Crystal record: Ca3In6BiSb2 (C2/m)

This crystal was modelled from CaIn2Bi (P4/mmm) by replacing 66.7% of the Bi by Sb in an ordered pattern.

How was it computed?
The DFT code relaxed the cell in r2SCAN, with the DFT code's soft PAW datasets, plane waves to 500 eV, Gaussian smearing of 0.1 eV. A copy was also relaxed with the hybrid HSE06 and PBEsol.

Computing times, on virtual CPUs of a shared AMD EPYC server
Method | k-points | One run
r2SCAN | 7×7×5 | 2.2 min on 2 CPUs
PBEsol | 7×7×5 | 2.6 min on 1 CPU
HSE06 | 7×7×5 | 1.8 min on 16 CPUs
One run is the wall time to compute the 12-atom cell from scratch, at fixed geometry with those k-points, plus any analysis of its bands, orbitals and charges, which differs between methods.

HSE06 tends to make a metal's bands too wide and its moments too large, so a GGA is often nearer to measurement. The density of states is a broadened average over interpolated bands, and can be 20% or more from the value at the Fermi level itself. The k-mesh alone changes the proportions of a cell here by 1.3%, so axial ratios and single lattice constants are uncertain by about that much.

Where are the atoms?
The crystal is monoclinic (C2/m). Its primitive cell in extended XYZ format, in Å:
12
Lattice="4.6324 -4.6324 0 -4.598 0.0344 -5.1375 4.6001 4.6001 -5.1716" pbc="T T T"
Ca 0.075 -4.557 -5.141
Ca -0.028 -0.028 -5.145
Ca 4.622 -0.01 -5.16
In 0.034 -2.297 -2.561
In 4.61 -2.324 -2.588
In 0.007 2.323 -7.729
In 2.336 -4.598 -2.561
In 2.309 -0.022 -2.588
In 2.323 0.007 -7.729
Sb 2.343 -2.29 -5.17
Sb 2.304 2.304 -10.288
Bi 2.306 2.306 -5.16

What is known of its stability?
At 0 K, r2SCAN finds it unstable, with imaginary vibration at the zone centre (down to 56i cm⁻¹).

What does the calculation predict?
Property | r2SCAN | HSE06 | PBEsol
Formation energy (eV/atom) | −0.475 | −0.435 | −0.444
Volume per atom (Å³) | 27.36 | 27.67 | 26.26
Density of states within 0.4 eV of E_F (states/eV per atom) | 0.40 | 0.36 | 0.43

It has no band gap in r2SCAN. It has none in HSE06 either.